Relaxed structures: AgO4I

Films of AgO4I with (110) faces were cut to different thicknesses. Each has the bulk's composition, and bare surfaces. Indices refer to the conventional cell of the ordered crystal (I-42m). The in-plane lattice was held at the bulk's, and all atoms relaxed.

AgO4I (I-42m), relaxed in PBE (VASP):
{"group": "I-42m", "cell": {"a": 5.209, "c": 7.576}, "sites": [["Ag", "2b", 0, 0, 0.5], ["I", "2a", 0, 0, 0], ["O", "8i", 0.203, 0.203, 0.8652]]}

The (110) surface of AgO4I (I-42m), 3.7 Å film, relaxed in PBE (VASP):
6
Lattice="5.2806 0.1673 0 -0.0192 5.2832 0 0 0 15.9675" pbc="T T F"
O 3.429 3.553 6.524
O 3.025 1.004 7.984
I 2.701 2.798 7.984
O 0.897 3.059 7.984
Ag 4.933 5.11 7.984
O 3.429 3.553 9.443

The (110) surface of AgO4I (I-42m), 7.4 Å film, relaxed in PBE (VASP):
12
Lattice="5.2806 0.1673 0 -0.0192 5.2832 0 0 0 19.6514" pbc="T T F"
O 3.585 3.714 6.726
O 3.027 1.003 7.777
O 0.896 3.061 7.777
I 2.677 2.773 7.966
Ag 5.025 5.206 8.004
O 3.205 3.32 9.618
O 0.574 0.595 10.033
Ag 2.394 2.48 11.647
I 0.046 0.048 11.685
O 3.546 0.503 11.874
O 0.377 3.561 11.874
O 0.954 0.989 12.926

The (110) surface of AgO4I (I-42m), 11.1 Å film, relaxed in PBE (VASP):
18
Lattice="5.2806 0.1673 0 -0.0192 5.2832 0 0 0 23.3353" pbc="T T F"
O 3.639 3.77 6.694
O 3.07 1.05 7.727
O 0.941 3.105 7.727
I 2.723 2.821 7.918
Ag 5.09 5.273 8.045
O 3.235 3.352 9.574
O 0.627 0.65 10.163
O 3.416 0.393 11.668
Ag 2.464 2.552 11.668
O 0.272 3.428 11.668
I 5.18 5.366 11.668
O 0.627 0.65 13.172
O 3.235 3.352 13.762
Ag 5.09 5.273 15.291
I 2.723 2.821 15.417
O 3.07 1.05 15.608
O 0.941 3.105 15.608
O 3.639 3.77 16.641

The (110) surface of AgO4I (I-42m), 14.7 Å film, relaxed in PBE (VASP):
24
Lattice="5.2806 0.1673 0 -0.0192 5.2832 0 0 0 27.0192" pbc="T T F"
O 3.595 3.724 6.754
O 3.039 1.017 7.779
O 0.909 3.073 7.779
Ag 5.06 5.242 7.945
I 2.687 2.784 7.996
O 3.208 3.324 9.646
O 0.623 0.645 10.001
I 5.256 5.445 11.573
O 3.493 0.464 11.68
O 0.34 3.507 11.68
Ag 2.584 2.677 11.848
O 0.773 0.801 13.003
O 3.404 3.526 14.017
Ag 5.215 5.403 15.171
O 2.99 0.949 15.34
O 0.843 3.022 15.34
I 2.626 2.72 15.446
O 3.253 3.37 17.019
O 0.578 0.598 17.373
I 0.057 0.059 19.023
Ag 2.43 2.517 19.074
O 3.559 0.515 19.24
O 0.389 3.575 19.24
O 0.964 0.999 20.265
